Relaxed structures: Cu4SnSiS6

In Cu4SnSiS6, every Cu atom was replaced by Li or Au. Each began in the structure of Cu4SnSiS6, and the atoms and the lattice relaxed within its symmetry.

Cu4SnSiS6 (Cm), relaxed in optB86b-vdW (VASP):
{"group": "Cm", "cell": {"a": 6.477, "b": 11.2, "c": 6.24, "beta": 90.54}, "sites": [["Cu", "4b", 0.1637, 0.1687, 0.9995], ["Cu", "4b", 0.3333, 0.3376, 0.5011], ["S", "2a", 0.1894, 0.5, 0.3294], ["S", "2a", 0.347, 0, 0.8847], ["S", "4b", 0.1554, 0.1797, 0.3634], ["S", "4b", 0.3253, 0.3401, 0.8663], ["Si", "2a", 0.18, 0.5, 0.9738], ["Sn", "2a", 0.3282, 0, 0.4748]]}

Cu4SnSiS6 (Cm), relaxed in r2SCAN+SOC (our DFT code):
{"group": "Cm", "cell": {"a": 6.468, "b": 11.179, "c": 6.209, "beta": 90.44}, "sites": [["Cu", "4b", 0.1636, 0.1688, 0.9991], ["Cu", "4b", 0.3334, 0.3376, 0.4997], ["S", "2a", 0.1866, 0.5, 0.3302], ["S", "2a", 0.3483, 0, 0.8831], ["S", "4b", 0.1572, 0.1783, 0.3645], ["S", "4b", 0.3245, 0.341, 0.8667], ["Si", "2a", 0.1796, 0.5, 0.9742], ["Sn", "2a", 0.3283, 0, 0.4757]]}

Cu4SnSiS6 (Cm), relaxed in HISS (our DFT code):
{"group": "Cm", "cell": {"a": 6.521, "b": 11.251, "c": 6.201, "beta": 90.3}, "sites": [["Cu", "4b", 0.1611, 0.1698, 0.9979], ["Cu", "4b", 0.3355, 0.3383, 0.5001], ["S", "2a", 0.1767, 0.5, 0.3279], ["S", "2a", 0.3552, 0, 0.8739], ["S", "4b", 0.163, 0.1744, 0.3687], ["S", "4b", 0.3211, 0.344, 0.8704], ["Si", "2a", 0.1773, 0.5, 0.973], ["Sn", "2a", 0.3295, 0, 0.4742]]}

Li4SnSiS6 (Cm), relaxed in PBEsol (our DFT code):
{"group": "Cm", "cell": {"a": 6.79, "b": 11.795, "c": 6.166, "beta": 90.71}, "sites": [["Li", "4b", 0.1555, 0.1638, 0.5088], ["Li", "4b", 0.3475, 0.3279, 0.0123], ["S", "2a", 0.1402, 0.5, 0.1207], ["S", "2a", 0.3279, 0, 0.6668], ["S", "4b", 0.1926, 0.1498, 0.124], ["S", "4b", 0.3238, 0.3307, 0.6237], ["Si", "2a", 0.3279, 0, 0.0257], ["Sn", "2a", 0.1655, 0.5, 0.5259]]}

Li4SnSiS6 (Cm), relaxed in r2SCAN+SOC (our DFT code):
{"group": "Cm", "cell": {"a": 6.828, "b": 11.858, "c": 6.214, "beta": 90.62}, "sites": [["Li", "4b", 0.1562, 0.164, 0.5087], ["Li", "4b", 0.3474, 0.3274, 0.0104], ["S", "2a", 0.1373, 0.5, 0.1242], ["S", "2a", 0.3306, 0, 0.6699], ["S", "4b", 0.1928, 0.1486, 0.1236], ["S", "4b", 0.3232, 0.332, 0.6225], ["Si", "2a", 0.3277, 0, 0.0263], ["Sn", "2a", 0.1652, 0.5, 0.526]]}

Li4SnSiS6 (Cm), relaxed in HSE06 (our DFT code):
{"group": "Cm", "cell": {"a": 6.834, "b": 11.861, "c": 6.2, "beta": 90.57}, "sites": [["Li", "4b", 0.1517, 0.1731, 0.9905], ["Li", "4b", 0.3442, 0.3358, 0.491], ["S", "2a", 0.1685, 0.5, 0.3297], ["S", "2a", 0.3638, 0, 0.8745], ["S", "4b", 0.1771, 0.1676, 0.378], ["S", "4b", 0.3072, 0.3515, 0.8767], ["Si", "2a", 0.1721, 0.5, 0.9732], ["Sn", "2a", 0.3352, 0, 0.4734]]}

Li4SnSiS6 (Cm), relaxed in HISS (our DFT code):
{"group": "Cm", "cell": {"a": 6.809, "b": 11.826, "c": 6.162, "beta": 90.55}, "sites": [["Li", "4b", 0.1557, 0.1644, 0.5098], ["Li", "4b", 0.3484, 0.3269, 0.0105], ["S", "2a", 0.1356, 0.5, 0.1262], ["S", "2a", 0.3328, 0, 0.6696], ["S", "4b", 0.1934, 0.1481, 0.1229], ["S", "4b", 0.3219, 0.3332, 0.6214], ["Si", "2a", 0.3284, 0, 0.026], ["Sn", "2a", 0.1644, 0.5, 0.5259]]}

Au4SnSiS6 (Cm), relaxed in PBEsol (our DFT code):
{"group": "Cm", "cell": {"a": 7.975, "b": 12.237, "c": 6.027, "beta": 90.59}, "sites": [["Au", "4b", 0.0002, 0.1365, 0.9184], ["Au", "4b", 0.0092, 0.1325, 0.4157], ["S", "2a", 0.1058, 0.5, 0.1803], ["S", "2a", 0.3526, 0, 0.7197], ["S", "4b", 0.2245, 0.1497, 0.1643], ["S", "4b", 0.2932, 0.3328, 0.6581], ["Si", "2a", 0.3499, 0, 0.0772], ["Sn", "2a", 0.1375, 0.5, 0.5866]]}

Au4SnSiS6 (Cm), relaxed in optB86b-vdW (VASP) (doubtful: it relaxed to a cell whose proportions differ from the given one's by over 8%):
{"group": "Cm", "cell": {"a": 8.03, "b": 11.418, "c": 6.18, "beta": 90.5}, "sites": [["Au", "4b", 0.0098, 0.1394, 0.4149], ["Au", "4b", 0.4981, 0.3576, 0.9202], ["S", "2a", 0.1059, 0.5, 0.1823], ["S", "2a", 0.3531, 0, 0.7249], ["S", "4b", 0.2235, 0.1596, 0.1623], ["S", "4b", 0.2956, 0.3224, 0.6577], ["Si", "2a", 0.3516, 0, 0.0765], ["Sn", "2a", 0.1353, 0.5, 0.5829]]}

Au4SnSiS6 (Cm), relaxed in r2SCAN+SOC (our DFT code):
{"group": "Cm", "cell": {"a": 8.01, "b": 12.388, "c": 6.124, "beta": 90.6}, "sites": [["Au", "4b", 0.0009, 0.1371, 0.0833], ["Au", "4b", 0.4908, 0.3672, 0.5872], ["S", "2a", 0.1419, 0.5, 0.2723], ["S", "2a", 0.3981, 0, 0.8108], ["S", "4b", 0.2051, 0.165, 0.3447], ["S", "4b", 0.2774, 0.3526, 0.8388], ["Si", "2a", 0.1504, 0.5, 0.9206], ["Sn", "2a", 0.3612, 0, 0.4114]]}

Au4SnSiS6 (Cm), relaxed in TM (VASP) (doubtful: it relaxed to a cell whose proportions differ from the given one's by over 8%):
{"group": "Cm", "cell": {"a": 8.026, "b": 11.42, "c": 5.988, "beta": 90.42}, "sites": [["Au", "4b", 0.4928, 0.3638, 0.5817], ["Au", "4b", 0.4992, 0.362, 0.0768], ["S", "2a", 0.1484, 0.5, 0.2884], ["S", "2a", 0.3923, 0, 0.8312], ["S", "4b", 0.2095, 0.1759, 0.3358], ["S", "4b", 0.2717, 0.3423, 0.832], ["Si", "2a", 0.1481, 0.5, 0.9287], ["Sn", "2a", 0.3647, 0, 0.4224]]}

Au4SnSiS6 (Cm), relaxed in HISS (our DFT code) (doubtful: it relaxed to a cell whose proportions differ from the given one's by over 8%):
{"group": "Cm", "cell": {"a": 7.848, "b": 13.702, "c": 6.192, "beta": 90.62}, "sites": [["Au", "4b", 0.0105, 0.1259, 0.4116], ["Au", "4b", 0.4988, 0.3708, 0.9121], ["S", "2a", 0.1029, 0.5, 0.1999], ["S", "2a", 0.3609, 0, 0.7373], ["S", "4b", 0.2234, 0.1337, 0.1577], ["S", "4b", 0.2905, 0.3503, 0.6515], ["Si", "2a", 0.3495, 0, 0.0835], ["Sn", "2a", 0.1402, 0.5, 0.5905]]}
